Relaxed structures: Ni2Si

Biaxial strain was applied to Ni2Si in the (001) plane. Positive strain is tensile. The atoms and the rest of the lattice relaxed, so that the only stress is the imposed one.

Ni2Si (Pnma), -3% biaxial strain in the (001) plane, relaxed in PBEsol (VASP):
{"group": "Pnma", "cell": {"a": 4.767, "b": 3.589, "c": 7.237}, "sites": [["Ni", "4c", 0.0531, 0.75, 0.7872], ["Ni", "4c", 0.1725, 0.75, 0.4412], ["Si", "4c", 0.1992, 0.75, 0.1156]]}

Ni2Si (Pnma), -1.5% biaxial strain in the (001) plane, relaxed in PBEsol (VASP):
{"group": "Pnma", "cell": {"a": 4.841, "b": 3.645, "c": 7.111}, "sites": [["Ni", "4c", 0.0475, 0.75, 0.7902], ["Ni", "4c", 0.1723, 0.75, 0.4407], ["Si", "4c", 0.2039, 0.75, 0.1148]]}

Ni2Si (Pnma), +1.5% biaxial strain in the (001) plane, relaxed in PBEsol (VASP):
{"group": "Pnma", "cell": {"a": 4.989, "b": 3.756, "c": 6.917}, "sites": [["Ni", "4c", 0.0377, 0.75, 0.7935], ["Ni", "4c", 0.1715, 0.75, 0.4387], ["Si", "4c", 0.2128, 0.75, 0.1114]]}

Ni2Si (Pnma), +3% biaxial strain in the (001) plane, relaxed in PBEsol (VASP):
{"group": "Pnma", "cell": {"a": 5.062, "b": 3.811, "c": 6.831}, "sites": [["Ni", "4c", 0.0327, 0.75, 0.7944], ["Ni", "4c", 0.1714, 0.75, 0.4376], ["Si", "4c", 0.2176, 0.75, 0.1091]]}

Ni2Si (Pnma), +3% biaxial strain in the (001) plane, other dimensions held, relaxed in PBEsol (VASP):
{"group": "Pnma", "cell": {"a": 5.062, "b": 3.811, "c": 7.008}, "sites": [["Ni", "4c", 0.0368, 0.75, 0.7965], ["Ni", "4c", 0.1704, 0.75, 0.4393], ["Si", "4c", 0.2158, 0.75, 0.1127]]}
